Relaxed structures: SnGeSeTe

The amount of Cu in strained SnGeSeTe was varied, by putting it in place of one Ge atom in cells of 32 and 16 atoms. In each cell the atoms and the lattice normal to the strained plane relaxed.

SnGeSeTe (Pmm2), under -0.75% of biaxial strain in the (001) plane (on the ordered crystal's own axes), relaxed in PBEsol (Quantum ESPRESSO):
{"group": "Pmm2", "cell": {"a": 4.122, "b": 5.866, "c": 4.49}, "sites": [["Ge", "1b", 0, 0.5, 0.0525], ["Se", "1d", 0.5, 0.5, 0.4255], ["Sn", "1c", 0.5, 0, 0.4785], ["Te", "1a", 0, 0, 0.9594]]}

SnGeSeTe (Pmm2), under -0.75% of biaxial strain in the (001) plane (on the ordered crystal's own axes), relaxed in SCAN (GPAW):
{"group": "Pmm2", "cell": {"a": 4.122, "b": 5.866, "c": 4.604}, "sites": [["Ge", "1b", 0, 0.5, 0.0545], ["Se", "1d", 0.5, 0.5, 0.4163], ["Sn", "1c", 0.5, 0, 0.4925], ["Te", "1a", 0, 0, 0.9526]]}

SnGeSeTe (Pmm2), under -0.75% of biaxial strain in the (001) plane (on the ordered crystal's own axes), relaxed in PBE (CP2K):
{"group": "Pmm2", "cell": {"a": 4.122, "b": 5.866, "c": 4.784}, "sites": [["Ge", "1b", 0, 0.5, 0.0585], ["Se", "1d", 0.5, 0.5, 0.4127], ["Sn", "1c", 0.5, 0, 0.4926], ["Te", "1a", 0, 0, 0.9522]]}

Cu substituting for Ge in SnGeSeTe (Pmm2), under -0.75% of biaxial strain in the (001) plane (on the ordered crystal's own axes), 12.5% Cu, relaxed in PBEsol (Quantum ESPRESSO):
{"group": "Fmm2", "cell": {"a": 11.733, "b": 16.487, "c": 17.92}, "sites": [["Cu", "4a", 0, 0, 0.4401], ["Ge", "4a", 0, 0, 0.2323], ["Ge", "4a", 0, 0, 0.7372], ["Ge", "4a", 0, 0, 0.9882], ["Ge", "8c", 0, 0.2452, 0.2361], ["Ge", "8c", 0, 0.2493, 0.4806], ["Se", "8c", 0, 0.1221, 0.8925], ["Se", "8c", 0, 0.1232, 0.1384], ["Se", "8c", 0, 0.1277, 0.6467], ["Se", "8c", 0, 0.1321, 0.3826], ["Sn", "16e", 0.2468, 0.1237, 0.6253], ["Sn", "16e", 0.248, 0.1244, 0.3768], ["Te", "8b", 0.25, 0.25, 0.0052], ["Te", "8b", 0.25, 0.25, 0.2552], ["Te", "8d", 0.2235, 0, 0.5041], ["Te", "8d", 0.2495, 0, 0.2554]]}

Cu substituting for Ge in SnGeSeTe (Pmm2), under -0.75% of biaxial strain in the (001) plane (on the ordered crystal's own axes), 12.5% Cu, relaxed in SCAN (GPAW):
{"group": "Fmm2", "cell": {"a": 11.733, "b": 16.487, "c": 18.356}, "sites": [["Cu", "4a", 0, 0, 0.4453], ["Ge", "4a", 0, 0, 0.231], ["Ge", "4a", 0, 0, 0.7374], ["Ge", "4a", 0, 0, 0.986], ["Ge", "8c", 0, 0.2449, 0.2355], ["Ge", "8c", 0, 0.2499, 0.9799], ["Se", "8c", 0, 0.1215, 0.8935], ["Se", "8c", 0, 0.1231, 0.1402], ["Se", "8c", 0, 0.1273, 0.6485], ["Se", "8c", 0, 0.132, 0.3858], ["Sn", "16e", 0.2459, 0.1235, 0.6213], ["Sn", "16e", 0.2468, 0.1245, 0.3731], ["Te", "8b", 0.25, 0.25, 0.0073], ["Te", "8b", 0.25, 0.25, 0.2573], ["Te", "8d", 0.2233, 0, 0.5056], ["Te", "8d", 0.2492, 0, 0.2577]]}

Cu substituting for Ge in SnGeSeTe (Pmm2), under -0.75% of biaxial strain in the (001) plane (on the ordered crystal's own axes), 12.5% Cu, relaxed in PBE (CP2K):
{"group": "Fmm2", "cell": {"a": 11.733, "b": 16.487, "c": 19.06}, "sites": [["Cu", "4a", 0, 0, 0.4441], ["Ge", "4a", 0, 0, 0.2302], ["Ge", "4a", 0, 0, 0.7366], ["Ge", "4a", 0, 0, 0.9855], ["Ge", "8c", 0, 0.2447, 0.235], ["Ge", "8c", 0, 0.2494, 0.4782], ["Se", "8c", 0, 0.1211, 0.8946], ["Se", "8c", 0, 0.1237, 0.1417], ["Se", "8c", 0, 0.1278, 0.6501], ["Se", "8c", 0, 0.1329, 0.3851], ["Sn", "16e", 0.2466, 0.1232, 0.6214], ["Sn", "16e", 0.2481, 0.1246, 0.3734], ["Te", "8b", 0.25, 0.25, 0.0074], ["Te", "8b", 0.25, 0.25, 0.2569], ["Te", "8d", 0.2222, 0, 0.5051], ["Te", "8d", 0.2491, 0, 0.258]]}

Cu substituting for Ge in SnGeSeTe (Pmm2), under -0.75% of biaxial strain in the (001) plane (on the ordered crystal's own axes), 25% Cu, relaxed in PBEsol (Quantum ESPRESSO):
16
Lattice="-8.2433 0 0 -4.1216 -5.8663 -4.4519 4.1216 -5.8663 4.4519" pbc="T T T"
Ge -8.243 -5.805 -4.372
Se -10.33 -5.805 -2.744
Se -6.157 -5.805 -2.744
Te -4.122 -8.721 -0.224
Te -8.243 -8.426 -0.166
Te -8.243 -3.184 -0.166
Te -4.122 -2.889 -0.224
Ge -8.243 -11.671 -0.019
Ge -4.122 -5.805 0.328
Cu 0 -5.805 0.904
Se -6.1 -5.805 2.001
Se -2.143 -5.805 2.001
Sn -6.15 -8.771 2.095
Sn -2.093 -8.771 2.095
Sn -6.15 -2.838 2.095
Sn -2.093 -2.838 2.095

Cu substituting for Ge in SnGeSeTe (Pmm2), under -0.75% of biaxial strain in the (001) plane (on the ordered crystal's own axes), 25% Cu, relaxed in SCAN (GPAW):
16
Lattice="-8.2433 0 0 -4.1216 -5.8663 -4.5502 4.1216 -5.8663 4.5502" pbc="T T T"
Ge -8.243 -5.805 -4.474
Se -10.32 -5.805 -2.842
Se -6.166 -5.805 -2.842
Sn -10.277 -8.696 -2.344
Sn -6.21 -8.696 -2.344
Te -4.122 -8.711 -0.248
Te -8.243 -8.431 -0.214
Te -8.243 -3.179 -0.214
Te -4.122 -2.898 -0.248
Ge -8.243 -11.671 -0.021
Ge -4.122 -5.805 0.367
Cu 0 -5.805 0.888
Se -6.098 -5.805 2.021
Se -2.145 -5.805 2.021
Sn -6.155 -8.78 2.206
Sn -2.088 -8.78 2.206

Cu substituting for Ge in SnGeSeTe (Pmm2), under -0.75% of biaxial strain in the (001) plane (on the ordered crystal's own axes), 25% Cu, relaxed in PBE (CP2K):
16
Lattice="-8.2433 0 0 -4.1216 -5.8663 -4.7628 4.1216 -5.8663 4.7628" pbc="T T T"
Ge -8.243 -5.805 -4.709
Se -10.324 -5.805 -3.065
Se -6.163 -5.805 -3.065
Sn -10.276 -8.681 -2.436
Sn -6.21 -8.681 -2.436
Te -4.122 -8.688 -0.26
Te -4.122 -2.922 -0.26
Te -8.243 -8.382 -0.228
Te -8.243 -3.227 -0.228
Ge -4.122 -5.805 0.501
Cu 0 -5.805 0.918
Se -6.111 -5.805 2.15
Se -2.132 -5.805 2.15
Sn -6.155 -8.794 2.327
Sn -2.089 -8.794 2.327
Ge -4.122 -5.805 4.712
